Crystal record: BiScAl2O6 (I-42m)

This crystal was derived from LaScAl2O6 (I-42m; itself made from LaAlO3 by substitution) by replacing La by Bi.

We optimised the atoms and lattice with plane-wave PBEsol, keeping the symmetry. We then ran the hybrid PBEsol0 on the result. For comparison we relaxed it with the machine-learned potential SevenNet-l3i5+D3(BJ) and r2SCAN.

Computing times, on virtual CPUs of a shared Intel Xeon (Granite Rapids) server
Method | k-points | One run
PBEsol | 6×6×6 | 30 s on 1 CPU
r2SCAN | 6×6×6 | 28 s on 1 CPU
PBEsol0 | 4×4×4 | 2.6 min on 1 CPU
SevenNet-l3i5+D3(BJ) | n/a | under 1 s on 1 CPU
One run is the wall time to compute the 10-atom cell from scratch, at fixed geometry with those k-points, plus any analysis of its bands, orbitals and charges, which differs between methods.

A machine-learned potential finds that this structure, once disturbed, distorts and gains at least 75 meV per atom. Spin-orbit coupling is left out of the properties listed below, though the crystal holds Bi.

{"space_group": "I-42m (No. 121)", "abc_angstrom": [5.19, 5.19, 7.432], "angles": [90, 90, 90], "sites": [["O", "8i", 0.3169, 0.3169, 0.2716], ["O", "4c", 0, 0.5, 0], ["Al", "4d", 0, 0.5, 0.25], ["Sc", "2a", 0, 0, 0], ["Bi", "2b", 0, 0, 0.5]]}

Sc has 4 O at 2.16 Å.

At 0 K, PBEsol finds it unstable, with imaginary vibration at the zone centre (down to 223i cm⁻¹).

Property | PBEsol | PBEsol0 | SevenNet-l3i5+D3(BJ) | r2SCAN
Band gap (eV) | 2.65 | 4.44 | n/a | 3.19
Formation energy (eV/atom) | −2.647 | n/a | −2.674 | −2.794
Volume per atom (Å³) | 10.01 | n/a | 10.01 | 10.04
Harmonic-mean electron mass (m_e) | 0.309 | n/a | n/a | n/a
Harmonic-mean hole mass (m_e) | 1.02 | n/a | n/a | n/a
Highest TO phonon at Γ (cm⁻¹) | 761 | n/a | 755 | 781

In PBEsol the gap is direct; the valence edge is mainly O p; the conduction edge is mainly Bi p.